Relaxed structures: GeSi3O8

In GeSi3O8, every Ge atom was replaced by Ti, Zr or Sn. Each began in the structure of GeSi3O8, and the atoms and the lattice relaxed within its symmetry.

ZrSi3O8 (Cmmm), held on the lattice of GeSi3O8, relaxed in PBEsol:
{"group": "Cmmm", "cell": {"a": 5.988, "b": 6.034, "c": 5.466}, "sites": [["O", "4i", 0, 0.3007, 0], ["O", "4j", 0, 0.3259, 0.5], ["O", "8o", 0.2091, 0, 0.2198], ["Si", "2a", 0, 0, 0], ["Si", "4l", 0, 0.5, 0.239], ["Zr", "2d", 0, 0, 0.5]]}
